Relaxed structures: Mg2Sn5S5Se2

Biaxial strain was applied to Mg2Sn5S5Se2 in the (10-10) plane. Positive strain is tensile. The atoms and the rest of the lattice relaxed, so that the only stress is the imposed one.

Mg2Sn5S5Se2 (R3m), -0.8% biaxial strain in the (10-10) plane, relaxed in r2SCAN:
{"group": "Cm", "cell": {"a": 7.02, "b": 3.99, "c": 23.334, "beta": 95.99}, "sites": [["Mg", "2a", 0.2863, 0, 0.8632], ["Mg", "2a", 0.4997, 0.5, 0.9955], ["S", "2a", 0.0705, 0, 0.2037], ["S", "2a", 0.2157, 0, 0.6552], ["S", "2a", 0.2845, 0.5, 0.3504], ["S", "2a", 0.3557, 0, 0.0547], ["S", "2a", 0.4305, 0.5, 0.8041], ["Se", "2a", 0.0001, 0.5, 0.5027], ["Se", "2a", 0.143, 0.5, 0.9294], ["Sn", "2a", 0.0736, 0.5, 0.7281], ["Sn", "2a", 0.1419, 0, 0.4237], ["Sn", "2a", 0.2123, 0.5, 0.1306], ["Sn", "2a", 0.3588, 0.5, 0.5816], ["Sn", "2a", 0.4273, 0, 0.2772]]}

Mg2Sn5S5Se2 (R3m), -0.8% biaxial strain in the (10-10) plane, relaxed in PBEsol:
{"group": "Cm", "cell": {"a": 6.962, "b": 3.956, "c": 23.077, "beta": 96.07}, "sites": [["Mg", "2a", 0.2863, 0, 0.8627], ["Mg", "2a", 0.4999, 0.5, 0.996], ["S", "2a", 0.0701, 0, 0.2039], ["S", "2a", 0.2161, 0, 0.6552], ["S", "2a", 0.2842, 0.5, 0.3502], ["S", "2a", 0.355, 0, 0.0552], ["S", "2a", 0.4312, 0.5, 0.8036], ["Se", "2a", 0.0001, 0.5, 0.5026], ["Se", "2a", 0.1431, 0.5, 0.9294], ["Sn", "2a", 0.0735, 0.5, 0.728], ["Sn", "2a", 0.1415, 0, 0.4234], ["Sn", "2a", 0.2127, 0.5, 0.1309], ["Sn", "2a", 0.359, 0.5, 0.5816], ["Sn", "2a", 0.4272, 0, 0.2772]]}

Mg2Sn5S5Se2 (R3m), -1.6% biaxial strain in the (10-10) plane, relaxed in r2SCAN:
{"group": "Cm", "cell": {"a": 7.073, "b": 3.958, "c": 23.158, "beta": 96.3}, "sites": [["Mg", "2a", 0.0008, 0, 0.9955], ["Mg", "2a", 0.2851, 0, 0.8632], ["S", "2a", 0.073, 0, 0.2037], ["S", "2a", 0.2132, 0, 0.6552], ["S", "2a", 0.2854, 0.5, 0.3503], ["S", "2a", 0.3598, 0, 0.0547], ["S", "2a", 0.4265, 0.5, 0.804], ["Se", "2a", 0.143, 0.5, 0.9294], ["Se", "2a", 0.4993, 0, 0.5027], ["Sn", "2a", 0.0713, 0.5, 0.7281], ["Sn", "2a", 0.1425, 0, 0.4237], ["Sn", "2a", 0.2142, 0.5, 0.1306], ["Sn", "2a", 0.3571, 0.5, 0.5816], ["Sn", "2a", 0.4286, 0, 0.2772]]}

Mg2Sn5S5Se2 (R3m), -1.6% biaxial strain in the (10-10) plane, relaxed in PBEsol:
{"group": "Cm", "cell": {"a": 7.018, "b": 3.924, "c": 22.906, "beta": 96.45}, "sites": [["Mg", "2a", 0.0011, 0, 0.9961], ["Mg", "2a", 0.2851, 0, 0.8627], ["S", "2a", 0.0723, 0, 0.2039], ["S", "2a", 0.214, 0, 0.6552], ["S", "2a", 0.285, 0.5, 0.3502], ["S", "2a", 0.3584, 0, 0.0553], ["S", "2a", 0.4279, 0.5, 0.8036], ["Se", "2a", 0.1431, 0.5, 0.9294], ["Se", "2a", 0.4994, 0, 0.5026], ["Sn", "2a", 0.0711, 0.5, 0.728], ["Sn", "2a", 0.1418, 0, 0.4234], ["Sn", "2a", 0.2149, 0.5, 0.1309], ["Sn", "2a", 0.3575, 0.5, 0.5817], ["Sn", "2a", 0.4285, 0, 0.2772]]}

Mg2Sn5S5Se2 (R3m), -2.4% biaxial strain in the (10-10) plane, relaxed in r2SCAN:
{"group": "Cm", "cell": {"a": 7.127, "b": 3.926, "c": 22.983, "beta": 96.61}, "sites": [["Mg", "2a", 0.216, 0.5, 0.1368], ["Mg", "2a", 0.4982, 0.5, 0.0045], ["S", "2a", 0.0778, 0, 0.196], ["S", "2a", 0.1357, 0.5, 0.9452], ["S", "2a", 0.2136, 0, 0.6497], ["S", "2a", 0.2892, 0.5, 0.3448], ["S", "2a", 0.4245, 0.5, 0.7962], ["Se", "2a", 0.0014, 0.5, 0.4973], ["Se", "2a", 0.3569, 0, 0.0706], ["Sn", "2a", 0.0704, 0.5, 0.7228], ["Sn", "2a", 0.1443, 0, 0.4184], ["Sn", "2a", 0.2844, 0, 0.8693], ["Sn", "2a", 0.357, 0.5, 0.5764], ["Sn", "2a", 0.4306, 0, 0.2719]]}

Mg2Sn5S5Se2 (R3m), -2.4% biaxial strain in the (10-10) plane, relaxed in PBEsol:
{"group": "Cm", "cell": {"a": 7.076, "b": 3.892, "c": 22.737, "beta": 96.83}, "sites": [["Mg", "2a", 0.0022, 0, 0.9961], ["Mg", "2a", 0.2838, 0, 0.8627], ["S", "2a", 0.0746, 0, 0.2039], ["S", "2a", 0.2117, 0, 0.6552], ["S", "2a", 0.286, 0.5, 0.3502], ["S", "2a", 0.3619, 0, 0.0554], ["S", "2a", 0.4244, 0.5, 0.8035], ["Se", "2a", 0.1431, 0.5, 0.9294], ["Se", "2a", 0.4987, 0, 0.5025], ["Sn", "2a", 0.0687, 0.5, 0.7279], ["Sn", "2a", 0.1421, 0, 0.4233], ["Sn", "2a", 0.217, 0.5, 0.131], ["Sn", "2a", 0.356, 0.5, 0.5817], ["Sn", "2a", 0.4298, 0, 0.2772]]}

Mg2Sn5S5Se2 (R3m), -2.4% biaxial strain in the (10-10) plane, other dimensions held, relaxed in r2SCAN:
{"group": "Cm", "cell": {"a": 6.967, "b": 3.926, "c": 22.95, "beta": 95.81}, "sites": [["Mg", "2a", 0.2147, 0.5, 0.1367], ["Mg", "2a", 0.4993, 0.5, 0.0046], ["S", "2a", 0.072, 0, 0.1956], ["S", "2a", 0.1419, 0.5, 0.9456], ["S", "2a", 0.215, 0, 0.6499], ["S", "2a", 0.2859, 0.5, 0.3445], ["S", "2a", 0.4279, 0.5, 0.7965], ["Se", "2a", 0.0005, 0.5, 0.4973], ["Se", "2a", 0.357, 0, 0.0706], ["Sn", "2a", 0.0713, 0.5, 0.7229], ["Sn", "2a", 0.1427, 0, 0.4182], ["Sn", "2a", 0.2855, 0, 0.8696], ["Sn", "2a", 0.3577, 0.5, 0.5764], ["Sn", "2a", 0.4286, 0, 0.2715]]}

Mg2Sn5S5Se2 (R3m), -2.4% biaxial strain in the (10-10) plane, other dimensions held, relaxed in PBEsol:
{"group": "Cm", "cell": {"a": 6.907, "b": 3.892, "c": 22.694, "beta": 95.82}, "sites": [["Mg", "2a", 0.2147, 0.5, 0.137], ["Mg", "2a", 0.4992, 0.5, 0.0041], ["S", "2a", 0.071, 0, 0.1959], ["S", "2a", 0.1428, 0.5, 0.9452], ["S", "2a", 0.2154, 0, 0.6501], ["S", "2a", 0.2852, 0.5, 0.3443], ["S", "2a", 0.4285, 0.5, 0.7965], ["Se", "2a", 0.0004, 0.5, 0.4973], ["Se", "2a", 0.3569, 0, 0.0706], ["Sn", "2a", 0.0717, 0.5, 0.723], ["Sn", "2a", 0.1422, 0, 0.4181], ["Sn", "2a", 0.2855, 0, 0.8694], ["Sn", "2a", 0.3582, 0.5, 0.5767], ["Sn", "2a", 0.4284, 0, 0.2716]]}
